Relaxed structures: Ti3Pd5

In Ti3Pd5, one Ti atom in 12 (next to 9 Pd and 5 Ti) was replaced by Li or Ni. All runs used one cell of 32 atoms, in which the atoms and the lattice relaxed.

Ti3Pd5 (P4/mmm), relaxed in r2SCAN+rVV10:
{"group": "P4/mmm", "cell": {"a": 3.263, "c": 11.409}, "sites": [["Pd", "1b", 0, 0, 0.5], ["Pd", "2g", 0, 0, 0.2576], ["Pd", "2h", 0.5, 0.5, 0.1197], ["Ti", "1a", 0, 0, 0], ["Ti", "2h", 0.5, 0.5, 0.3634]]}

Li substituting for Ti (next to 9 Pd and 5 Ti) in Ti3Pd5 (P4/mmm), 1 in 12, relaxed in r2SCAN:
{"group": "I4mm", "cell": {"a": 6.493, "c": 23.157}, "sites": [["Li", "2a", 0, 0, 0.4371], ["Pd", "2a", 0, 0, 0.1883], ["Pd", "2a", 0, 0, 0.3056], ["Pd", "2a", 0, 0, 0.6924], ["Pd", "2a", 0, 0, 0.8109], ["Pd", "4b", 0, 0.5, 0.1907], ["Pd", "4b", 0, 0.5, 0.3095], ["Pd", "8c", 0.2359, 0.2359, 0.0011], ["Pd", "8c", 0.245, 0.245, 0.3795], ["Pd", "8c", 0.2452, 0.2452, 0.6208], ["Ti", "2a", 0, 0, 0.0693], ["Ti", "2a", 0, 0, 0.5642], ["Ti", "2a", 0, 0, 0.928], ["Ti", "4b", 0, 0.5, 0.0671], ["Ti", "4b", 0, 0.5, 0.4315], ["Ti", "8c", 0.2497, 0.2497, 0.2503]]}

Li substituting for Ti (next to 9 Pd and 5 Ti) in Ti3Pd5 (P4/mmm), 1 in 12, relaxed in PBEsol:
{"group": "I4mm", "cell": {"a": 6.46, "c": 22.913}, "sites": [["Li", "2a", 0, 0, 0.4374], ["Pd", "2a", 0, 0, 0.188], ["Pd", "2a", 0, 0, 0.3056], ["Pd", "2a", 0, 0, 0.6923], ["Pd", "2a", 0, 0, 0.8114], ["Pd", "4b", 0, 0.5, 0.1904], ["Pd", "4b", 0, 0.5, 0.3098], ["Pd", "8c", 0.2368, 0.2368, 0.001], ["Pd", "8c", 0.2444, 0.2444, 0.3792], ["Pd", "8c", 0.245, 0.245, 0.621], ["Ti", "2a", 0, 0, 0.0693], ["Ti", "2a", 0, 0, 0.5641], ["Ti", "2a", 0, 0, 0.928], ["Ti", "4b", 0, 0.5, 0.0672], ["Ti", "4b", 0, 0.5, 0.4315], ["Ti", "8c", 0.2498, 0.2498, 0.2503]]}

Li substituting for Ti (next to 9 Pd and 5 Ti) in Ti3Pd5 (P4/mmm), 1 in 12, relaxed in r2SCAN+rVV10:
{"group": "I4mm", "cell": {"a": 6.468, "c": 23.067}, "sites": [["Li", "2a", 0, 0, 0.4372], ["Pd", "2a", 0, 0, 0.1883], ["Pd", "2a", 0, 0, 0.3057], ["Pd", "2a", 0, 0, 0.6923], ["Pd", "2a", 0, 0, 0.8111], ["Pd", "4b", 0, 0.5, 0.1906], ["Pd", "4b", 0, 0.5, 0.3096], ["Pd", "8c", 0.2367, 0.2367, 0.001], ["Pd", "8c", 0.2445, 0.2445, 0.3794], ["Pd", "8c", 0.2453, 0.2453, 0.6209], ["Ti", "2a", 0, 0, 0.0692], ["Ti", "2a", 0, 0, 0.5641], ["Ti", "2a", 0, 0, 0.928], ["Ti", "4b", 0, 0.5, 0.0671], ["Ti", "4b", 0, 0.5, 0.4316], ["Ti", "8c", 0.2497, 0.2497, 0.2503]]}

Li substituting for Ti (next to 9 Pd and 5 Ti) in Ti3Pd5 (P4/mmm), 1 in 12, relaxed in HSE06:
{"group": "I4mm", "cell": {"a": 6.468, "c": 23.245}, "sites": [["Li", "2a", 0, 0, 0.4369], ["Pd", "2a", 0, 0, 0.1886], ["Pd", "2a", 0, 0, 0.3052], ["Pd", "2a", 0, 0, 0.6926], ["Pd", "2a", 0, 0, 0.8105], ["Pd", "4b", 0, 0.5, 0.1911], ["Pd", "4b", 0, 0.5, 0.3091], ["Pd", "8c", 0.2335, 0.2335, 0.0012], ["Pd", "8c", 0.2451, 0.2451, 0.3799], ["Pd", "8c", 0.2451, 0.2451, 0.6203], ["Ti", "2a", 0, 0, 0.0694], ["Ti", "2a", 0, 0, 0.5643], ["Ti", "2a", 0, 0, 0.9278], ["Ti", "4b", 0, 0.5, 0.067], ["Ti", "4b", 0, 0.5, 0.4317], ["Ti", "8c", 0.2495, 0.2495, 0.2503]]}

Ni substituting for Ti (next to 9 Pd and 5 Ti) in Ti3Pd5 (P4/mmm), 1 in 12, relaxed in r2SCAN:
{"group": "I4mm", "cell": {"a": 6.462, "c": 23.224}, "sites": [["Ni", "2a", 0, 0, 0.4459], ["Pd", "2a", 0, 0, 0.1866], ["Pd", "2a", 0, 0, 0.3045], ["Pd", "2a", 0, 0, 0.6963], ["Pd", "2a", 0, 0, 0.8142], ["Pd", "4b", 0, 0.5, 0.1906], ["Pd", "4b", 0, 0.5, 0.3096], ["Pd", "8c", 0.2262, 0.2262, 0.0004], ["Pd", "8c", 0.2362, 0.2362, 0.6195], ["Pd", "8c", 0.2374, 0.2374, 0.3804], ["Ti", "2a", 0, 0, 0.0724], ["Ti", "2a", 0, 0, 0.5489], ["Ti", "2a", 0, 0, 0.9267], ["Ti", "4b", 0, 0.5, 0.067], ["Ti", "4b", 0, 0.5, 0.4335], ["Ti", "8c", 0.2499, 0.2499, 0.2504]]}

Ni substituting for Ti (next to 9 Pd and 5 Ti) in Ti3Pd5 (P4/mmm), 1 in 12, relaxed in PBEsol:
{"group": "I4mm", "cell": {"a": 6.428, "c": 22.991}, "sites": [["Ni", "2a", 0, 0, 0.4457], ["Pd", "2a", 0, 0, 0.1864], ["Pd", "2a", 0, 0, 0.3044], ["Pd", "2a", 0, 0, 0.6963], ["Pd", "2a", 0, 0, 0.8144], ["Pd", "4b", 0, 0.5, 0.1903], ["Pd", "4b", 0, 0.5, 0.3099], ["Pd", "8c", 0.2273, 0.2273, 0.0004], ["Pd", "8c", 0.2361, 0.2361, 0.6198], ["Pd", "8c", 0.2371, 0.2371, 0.3801], ["Ti", "2a", 0, 0, 0.0723], ["Ti", "2a", 0, 0, 0.5498], ["Ti", "2a", 0, 0, 0.9268], ["Ti", "4b", 0, 0.5, 0.0672], ["Ti", "4b", 0, 0.5, 0.4332], ["Ti", "8c", 0.2498, 0.2498, 0.2504]]}

Ni substituting for Ti (next to 9 Pd and 5 Ti) in Ti3Pd5 (P4/mmm), 1 in 12, relaxed in r2SCAN+rVV10:
{"group": "I4mm", "cell": {"a": 6.438, "c": 23.131}, "sites": [["Ni", "2a", 0, 0, 0.4457], ["Pd", "2a", 0, 0, 0.1866], ["Pd", "2a", 0, 0, 0.3046], ["Pd", "2a", 0, 0, 0.6962], ["Pd", "2a", 0, 0, 0.8143], ["Pd", "4b", 0, 0.5, 0.1905], ["Pd", "4b", 0, 0.5, 0.3097], ["Pd", "8c", 0.2266, 0.2266, 0.0004], ["Pd", "8c", 0.2364, 0.2364, 0.6197], ["Pd", "8c", 0.2373, 0.2373, 0.3803], ["Ti", "2a", 0, 0, 0.0724], ["Ti", "2a", 0, 0, 0.5492], ["Ti", "2a", 0, 0, 0.9267], ["Ti", "4b", 0, 0.5, 0.067], ["Ti", "4b", 0, 0.5, 0.4335], ["Ti", "8c", 0.2499, 0.2499, 0.2504]]}

Ni substituting for Ti (next to 9 Pd and 5 Ti) in Ti3Pd5 (P4/mmm), 1 in 12, relaxed in HSE06:
{"group": "I4mm", "cell": {"a": 6.436, "c": 23.311}, "sites": [["Ni", "2a", 0, 0, 0.4471], ["Pd", "2a", 0, 0, 0.1869], ["Pd", "2a", 0, 0, 0.3043], ["Pd", "2a", 0, 0, 0.6963], ["Pd", "2a", 0, 0, 0.8137], ["Pd", "4b", 0, 0.5, 0.1911], ["Pd", "4b", 0, 0.5, 0.3091], ["Pd", "8c", 0.2253, 0.2253, 0.0006], ["Pd", "8c", 0.2366, 0.2366, 0.619], ["Pd", "8c", 0.2386, 0.2386, 0.3809], ["Ti", "2a", 0, 0, 0.0724], ["Ti", "2a", 0, 0, 0.5479], ["Ti", "2a", 0, 0, 0.9266], ["Ti", "4b", 0, 0.5, 0.0668], ["Ti", "4b", 0, 0.5, 0.4336], ["Ti", "8c", 0.2499, 0.2499, 0.2504]]}
